Computed properties of Ca2TiGeO6 (R3)

Ca2TiGeO6 was modelled from Mg2TiGeO6 (R3; itself made from MgTiO3 by substitution) by replacing Mg by Ca.

Structure relaxed by PBE in the program VASP. Also run on that structure: mBJ (VASP). Relaxed separately: the machine-learned potential MACE-MPA-0.

Computing times, on virtual CPUs of a shared server
Method | k-points | One run
PBE (VASP) | 6×6×6 | 3.9 min on 1 CPU
mBJ (VASP) | 6×6×6 | 8.2 min on 4 CPUs
MACE-MPA-0 | n/a | under 1 s on 1 CPU
One run is the wall time to compute the 10-atom cell from scratch, at fixed geometry with those k-points, plus any analysis of its bands, orbitals and charges, which differs between methods.

data_Ca2TiGeO6
_symmetry_space_group_name_H-M 'R3'
_symmetry_Int_Tables_number 146
_cell_length_a 5.289
_cell_length_b 5.289
_cell_length_c 15.158
_cell_angle_alpha 90
_cell_angle_beta 90
_cell_angle_gamma 120
loop_
_atom_site_label
_atom_site_fract_x
_atom_site_fract_y
_atom_site_fract_z
O1 0.3393 0.2728 0.0927
O2 0.3151 0.0475 0.2387
Ca1 0 0 0.3667
Ca2 0 0 0.6372
Ti1 0 0 0.8471
Ge1 0 0 0.1546

Ca has 6 O at 2.28 to 2.49 Å; Ti has 6 O at 1.93 to 2.08 Å; Ge has 6 O at 1.90 to 2.01 Å.

Property | PBE | mBJ | MACE-MPA-0
Band gap (eV) | 3.14 | 4.37 | n/a
Formation energy (eV/atom) | −2.675 | n/a | −2.823
Volume per atom (Å³) | 12.24 | n/a | 12.23
Bulk modulus (GPa) | n/a | n/a | 135
Highest TO phonon at Γ (cm⁻¹) | 656 | n/a | 668

In PBE the gap is nearly direct; the valence edge is mainly O p; the conduction edge is mainly Ti d.

At 0 K, PBE finds no imaginary vibration at the zone centre.